Relaxed structures: Nb2Cu

The outermost plane of Nb on both faces of a (001) film of Nb2Cu was replaced by V, Cr or Zr. The film has 6 atoms in its cell. They relaxed, at the in-plane lattice that an earlier step gave it.

A (001) film of Nb2Cu, about 9 Å thick, relaxed in PBEsol:
6
Lattice="3.2411 0 0 0 3.2411 0 0 0 20.364" pbc="T T F"
Nb 1.621 0 6.705
Nb 0 1.621 8.112
Cu 1.621 0 9.583
Cu 0 1.621 10.781
Nb 1.621 0 12.252
Nb 0 1.621 13.659

A (001) film of Nb2Cu, about 9 Å thick, with V for the outermost Nb, spin-polarized, relaxed in PBEsol:
6
Lattice="3.2411 0 0 0 3.2411 0 0 0 19.9545" pbc="T T F"
V 1.621 0 6.617
Nb 0 1.621 7.919
Cu 1.621 0 9.368
Cu 0 1.621 10.587
Nb 1.621 0 12.035
V 0 1.621 13.338

A (001) film of Nb2Cu, about 9 Å thick, with Cr for the outermost Nb, spin-polarized, relaxed in PBEsol:
6
Lattice="3.2411 0 0 0 3.2411 0 0 0 19.9545" pbc="T T F"
Cr 1.621 0 6.709
Nb 0 1.621 7.899
Cu 1.621 0 9.39
Cu 0 1.621 10.564
Nb 1.621 0 12.056
Cr 0 1.621 13.245

A (001) film of Nb2Cu, about 9 Å thick, with Zr for the outermost Nb, relaxed in PBEsol:
6
Lattice="3.2411 0 0 0 3.2411 0 0 0 19.9545" pbc="T T F"
Zr 1.621 0 6.144
Nb 0 1.621 7.952
Cu 1.621 0 9.362
Cu 0 1.621 10.593
Nb 1.621 0 12.003
Zr 0 1.621 13.81
